Trigonal Mg2B from first principles

The starting structure is a calculated one from the Alexandria database (agm002110406).

How was it computed?
The geometry is from r2SCAN (our DFT code, 500 eV cutoff) under symmetry constraints. Values from the hybrid HSE06 (our DFT code) follow a separate relaxation.

Computing times, on virtual CPUs of a shared AMD EPYC server
Method | k-points | One run
r2SCAN (our DFT code) | 15×15×4 | 30 s on 1 CPU
r2SCAN+SOC (our DFT code) | 15×15×4 | 50 s on 1 CPU
SCAN+rVV10 (VASP) | 15×15×4 | not given
HSE06 (our DFT code) | 12×12×3 | 29 s on 4 CPUs
One run is the wall time to compute the 6-atom cell from scratch, at fixed geometry with those k-points, plus any analysis of its bands, orbitals and charges, which differs between methods.

The plasma energy is the unscreened one, from the bands' slopes on the Fermi surface, which was sampled on a fine grid of its own, and not on the k-mesh. It is not the plasmon's energy, which is shifted by transitions between bands. Among metals that have been measured, Drude fits to optical data mostly come within 10% of such values for simple and noble metals. They are up to about 40% lower for transition metals and their compounds, and lower still for strongly correlated ones. The mean over directions is a root mean square. The resistivity is only the part that phonons cause in a perfect, ordered crystal, by the Boltzmann equation with harmonic phonons and no thermal expansion. In tests, half of 74 compounds measured 1.1 to 2 times r2SCAN's value, or 1.2 to 2.1 times PBEsol's, in part from their defects. A quarter measured more, carbides often several times as much, and a few about a third less than was computed. The mean over directions is the inverse of the mean conductivity, and is near a polycrystal's value. HSE06 tends to make a metal's bands too wide and its moments too large, so a GGA is often nearer to measurement.

What does the calculation predict?
Method | Formation energy (eV/atom) | Volume per atom (Å³) | Resistivity from phonons at 300 K (mean over directions), in μΩ cm | Drude plasma energy (mean over directions), in eV
r2SCAN | −0.070 | 15.82 | 6.21 | 5.98
HSE06 | −0.045 | 15.82 | n/a | n/a

It has no band gap in r2SCAN, and the states at the Fermi level are mainly Mg s, Mg p and B p. It has none in HSE06 either. Local-orbital PBEsol in the program CP2K has no result, as its relaxation didn't settle in 14 steps.

What is known of its stability?
At 0 K, r2SCAN finds no imaginary vibration in a supercell of 300 atoms.

Where are the atoms?
{"space_group": "P-3m1 (No. 164)", "abc_angstrom": [3.146, 3.146, 11.072], "angles": [90, 90, 120], "sites": [["B", "2d", 0.3333, 0.6667, 0.0016], ["Mg", "2c", 0, 0, 0.1479], ["Mg", "2d", 0.3333, 0.6667, 0.3838]]}